Tetragonal Nb4Ag from first principles

This crystal was built from W4Ag (I4/mmm; itself made from W by substitution) by replacing W by Nb.

We optimised the atoms and lattice with plane-wave PBEsol in VASP, keeping the symmetry. For comparison we relaxed it with the machine-learned potential SevenNet-l3i5.

Computing times, on virtual CPUs of a shared server
Method | k-points | One run
PBEsol (VASP) | 11×11×11 | 3.3 min on 1 CPU
SevenNet-l3i5 | n/a | under 1 s on 1 CPU
One run is the wall time to compute the 5-atom cell from scratch, at fixed geometry with those k-points, plus any analysis of its bands, orbitals and charges, which differs between methods.

The density of states is a broadened average over interpolated bands, and can be 20% or more from the value at the Fermi level itself.

The crystal is tetragonal (I4/mmm). Its primitive cell in fractional coordinates:
a, b, c = 3.337, 3.337, 8.167 Å; α, β, γ = 78.21°, 78.21°, 90°
Ag 0 0 0
Nb 0.6007 0.6007 0.7986
Nb 0.1998 0.1998 0.6004
Nb 0.8002 0.8002 0.3996
Nb 0.3993 0.3993 0.2014

Property | Method and value
Formation energy (eV/atom) | PBEsol gives 0.159, SevenNet-l3i5 gives 0.089
Volume per atom (Å³) | PBEsol gives 17.41, SevenNet-l3i5 gives 18.49
Bulk modulus (GPa) | SevenNet-l3i5 gives 169
Density of states at E_F (states/eV per atom) | PBEsol gives 1.10

It has no band gap in PBEsol, and the states at the Fermi level are mainly Nb d.

At 0 K, SevenNet-l3i5 finds no imaginary vibration in a supercell of 80 atoms. In PBEsol it is unstable against its elements.